YInAl2O6 (Cm)

This crystal was derived from GaAlO3 (Cm; itself made from Ga2O3 by substitution) by replacing 50% of the Ga by In in an ordered pattern, then replacing Ga by Y.

The geometry is from PBEsol (VASP, 520 eV cutoff) under symmetry constraints. Values from the machine-learned potential MACE-MPA-0 follow a separate relaxation.

Computing times, on virtual CPUs of a shared server
Method | k-points | One run
PBEsol (VASP) | 8×5×8 | 4.4 min on 1 CPU
MACE-MPA-0 | n/a | under 1 s on 1 CPU
One run is the wall time to compute the 10-atom cell from scratch, at fixed geometry with those k-points, plus any analysis of its bands, orbitals and charges, which differs between methods.

The cell's proportions changed by 38% as it relaxed. A machine-learned potential finds that this structure, once disturbed, distorts and gains at least 42 meV per atom.

The crystal is monoclinic (Cm). Its primitive cell in extended XYZ format, in Å:
10
Lattice="0 3.0792 0 -2.2522 0 5.7439 6.3317 -1.5396 -0.9406" pbc="T T T"
O 5.807 0 -0.134
O -1.179 1.54 3.764
O 0.705 0 2.609
O 2.897 1.54 2.238
O 1.383 1.54 4.756
O 1.745 0 0.334
Al 1.252 1.54 1.359
Al 0.101 0 4.394
In 2.916 0 3.646
Y 4.771 1.54 1.051

Y has 7 O at 2.20 to 2.38 Å; Al has 6 O at 1.79 to 2.10 Å; In has 7 O at 2.07 to 2.44 Å.

Property | PBEsol | MACE-MPA-0
Band gap (eV) | 2.39 | n/a
Formation energy (eV/atom) | −2.761 | −2.770
Volume per atom (Å³) | 10.55 | 10.94
Harmonic-mean electron mass (m_e) | 0.384 | n/a
Harmonic-mean hole mass (m_e) | 3.62 | n/a

In PBEsol the gap is indirect; the valence edge is mainly O p.

At 0 K, MACE-MPA-0 finds it unstable, with imaginary vibration at the zone centre (down to 83i cm⁻¹).